Ba3Ni2RuIr3As6 (F222)

Ba3Ni2RuIr3As6 was derived from BaRuIrAs2 (I-4m2) by replacing 66.7% of the Ru by Ni in an ordered pattern.

r2SCAN: meta-GGA DFT, gave the structure
PBEsol: plane-wave DFT, relaxed for itself
PET-OMat-S: machine-learned potential, relaxed for itself

Computing times, on virtual CPUs of a shared AMD EPYC server
Method | k-points | One run
r2SCAN | 9×9×9 | 5 min on 6 CPUs
PBEsol | 9×9×9 | 4.3 min on 4 CPUs
r2SCAN (second run) | 9×9×9 | 2.5 min on 4 CPUs
PET-OMat-S | n/a | under 1 s on 1 CPU
PBEsol+DMFT (w2dynamics) | 6×6×6 | not given
One run is the wall time to compute the 15-atom cell from scratch, at fixed geometry with those k-points, plus any analysis of its bands, orbitals and charges, which differs between methods. DMFT's k-points and times are for primitive cells, which can have fewer atoms, and one run covers its bands and all the iterations of its loop.

The properties listed below are for a state with no moment on Ni. The density of states is a broadened average over interpolated bands, and can be 20% or more from the value at the Fermi level itself. The k-mesh alone changes the proportions of a cell here by 3.7%, so axial ratios and single lattice constants are uncertain by about that much.

The crystal is orthorhombic (F222). Its primitive cell in extended XYZ format, in Å:
15
Lattice="-4.1104 -4.1104 0 2.0552 2.0552 6.4114 -8.0602 3.9498 0" pbc="T T T"
As -8.036 3.937 4.518
As -4.082 -0.041 4.518
As -4.003 4.003 4.539
As -6.059 1.948 1.872
As -10.103 1.87 1.893
As -6.125 -2.084 1.893
Ni -6.013 3.958 3.206
Ni -6.104 -0.061 3.206
Ru -2.028 -0.027 3.206
Ba -8.059 3.949 0
Ba -4.058 -0.053 0
Ba -8.114 -0.107 0
Ir -8.061 1.895 3.206
Ir -4.084 -2.082 3.206
Ir -4.056 2.001 3.206

At 0 K, PET-OMat-S finds no imaginary vibration in a supercell of 60 atoms.

Formation energy (eV/atom): r2SCAN gives −0.745, PBEsol gives −0.650, PET-OMat-S gives −0.626
Volume per atom (Å³): r2SCAN gives 21.10, PBEsol gives 20.36, PET-OMat-S gives 21.48
Bulk modulus (GPa): PET-OMat-S gives 70
Density of states within 0.4 eV of E_F (states/eV per atom): r2SCAN gives 0.65, PBEsol gives 0.68

It has no band gap in r2SCAN. Dynamical mean-field theory (PBEsol+DMFT in w2dynamics; U = 8.5 eV and J = 0.93 eV on Ni d; U = 4.7 eV and J = 0.62 eV on Ru d; a static U of 2 eV on As p) describes the paramagnet at 600 K. Such results depend on U and J, and some true Mott insulators stay metals. The paramagnet is a Fermi liquid. It has a mass enhancement of 1.1 and no large unscreened d moment.